Relaxed structures: TiTaNbC3

One point defect at a time was put into strained TiTaNbC3: Ta-on-Ti antisite; Nb vacancy. The perfect cell has 24 atoms. Its lattice was held, and the atoms relaxed.

TiTaNbC3 (Cm), under +0.75% of biaxial strain in the (10-10) plane, relaxed in LDA:
{"group": "Cm", "cell": {"a": 5.337, "b": 3.119, "c": 7.608, "beta": 90.11}, "sites": [["C", "2a", 0.167, 0.5, 0.1603], ["C", "2a", 0.333, 0, 0.8371], ["C", "2a", 0.5, 0.5, 0.502], ["Nb", "2a", 0.3335, 0, 0.3292], ["Ta", "2a", 0.1666, 0.5, 0.6705], ["Ti", "2a", 0.4999, 0.5, 0.0009]]}

A neutral Ta-on-Ti antisite in TiTaNbC3 (Cm), under +0.75% of biaxial strain in the (10-10) plane, 24-atom cell, relaxed in LDA:
24
Lattice="-3.119 -0.0053 -5.3374 -3.119 0.0053 5.3374 -3.119 7.6079 0.0074" pbc="T T T"
Nb -4.671 2.516 -4.442
C -3.119 1.218 -3.559
Ta -6.238 5.097 -3.553
Ti -4.678 0.003 -2.669
C -4.677 3.816 -2.665
Nb -3.119 2.513 -1.786
C -6.238 6.36 -1.784
C -4.691 1.227 -0.896
C -1.547 1.227 -0.896
Ta -4.672 5.084 -0.888
Ti -6.238 0.005 0
Ta -3.119 0.007 -0.001
C -6.238 3.822 0.005
C -3.119 3.817 0.003
Nb -4.686 2.521 0.896
C -7.808 6.363 0.903
C -4.668 6.363 0.903
C -3.119 1.231 1.793
Ta -6.238 5.093 1.793
Ti -4.68 0.008 2.668
C -4.68 3.822 2.672
Nb -3.119 2.506 3.56
C -6.238 6.371 3.567
Ta -4.685 5.089 4.45

A neutral Nb vacancy in TiTaNbC3 (Cm), under +0.75% of biaxial strain in the (10-10) plane, 24-atom cell, relaxed in LDA:
23
Lattice="-3.119 -0.0053 -5.3374 -3.119 0.0053 5.3374 -3.119 7.6079 0.0074" pbc="T T T"
C -3.16 1.2 -3.537
C -4.679 3.804 -2.665
Nb -3.127 2.492 -1.784
C -6.23 6.361 -1.773
C -4.679 1.213 -0.932
C -1.56 1.226 -0.891
Ta -4.679 5.052 -0.862
Ta -7.798 5.16 -0.879
Ti -6.219 0.053 0.014
Ti -3.138 0.053 0.014
C -6.265 3.848 -0.011
C -3.092 3.848 -0.011
Nb -1.56 2.5 0.898
C -7.798 6.382 0.903
C -4.679 6.353 0.894
C -3.078 1.205 1.8
Ta -6.218 5.054 1.775
Ta -3.139 5.054 1.775
Ti -4.679 0.039 2.647
C -4.679 3.846 2.701
Ti -4.679 7.588 2.667
Nb -3.111 2.498 3.554
C -6.246 6.366 3.565
